Relaxed structures: BaAg2TiSe4

Films of BaAg2TiSe4 with (001) faces were cut to different thicknesses. Each has the bulk's composition, and bare surfaces. Indices refer to the conventional cell of the ordered crystal (I222). The in-plane lattice was held at the bulk's, and all atoms relaxed.

The (001) surface of BaAg2TiSe4 (I222), 4.2 Å film, relaxed in PBEsol (GPAW):
8
Lattice="6.612 0 0 0 7.4807 0 0 0 15.83" pbc="T T F"
Ag 3.306 0 6.544
Se 1.332 1.503 6.555
Se 5.28 5.977 6.555
Ti 0 0 7.915
Ba 3.306 3.74 7.915
Ag 3.306 0 9.286
Se 5.28 1.503 9.275
Se 1.332 5.977 9.275

The (001) surface of BaAg2TiSe4 (I222), 8.4 Å film, relaxed in PBEsol (GPAW):
16
Lattice="6.612 0 0 0 7.4807 0 0 0 20.0177" pbc="T T F"
Se 1.395 1.483 6.45
Se 5.217 5.997 6.45
Ag 3.306 0 7.061
Ti 0 0 7.706
Ba 3.306 3.74 8.056
Se 5.349 1.469 9.166
Se 1.263 6.012 9.166
Ag 3.306 0 9.884
Ag 0 3.74 10.134
Se 2.043 2.271 10.852
Se 4.569 5.21 10.852
Ba 0 0 11.961
Ti 3.306 3.74 12.311
Ag 0 3.74 12.957
Se 4.701 2.257 13.568
Se 1.911 5.224 13.568

The (001) surface of BaAg2TiSe4 (I222), 12.6 Å film, relaxed in PBEsol (GPAW):
24
Lattice="6.612 0 0 0 7.4807 0 0 0 24.2054" pbc="T T F"
Se 1.355 1.485 6.473
Se 5.257 5.996 6.473
Ag 3.306 0 6.803
Ti 0 0 7.791
Ba 3.306 3.74 8
Se 5.373 1.482 9.25
Se 1.239 5.999 9.25
Ag 3.306 0 9.59
Se 2.054 2.25 10.708
Ag 0 3.74 10.673
Se 4.558 5.231 10.708
Ba 0 0 12.103
Ti 3.306 3.74 12.103
Se 4.558 2.25 13.498
Ag 0 3.74 13.533
Se 2.054 5.231 13.498
Ag 3.306 0 14.615
Se 1.239 1.482 14.955
Se 5.373 5.999 14.955
Ba 3.306 3.74 16.206
Ti 0 0 16.414
Ag 3.306 0 17.402
Se 5.257 1.485 17.732
Se 1.355 5.996 17.732
